Relaxed structures: ScInN2

One point defect at a time was put into ScInN2: N vacancy; Sc vacancy. The perfect cell has 28 atoms. Its lattice was held, and the atoms relaxed.

A neutral Sc vacancy in ScInN2 (R-3m), 28-atom cell, relaxed in PBEsol:
{"group": "R-3", "cell": {"a": 8.595, "c": 15.551}, "sites": [["In", "3b", 0, 0, 0.5], ["In", "18f", 0.0499, 0.2326, 0.1604], ["N", "6c", 0, 0, 0.2533], ["N", "18f", 0.0445, 0.2357, 0.4109], ["N", "18f", 0.0512, 0.2573, 0.9158], ["Sc", "18f", 0.0502, 0.2428, 0.6672]]}
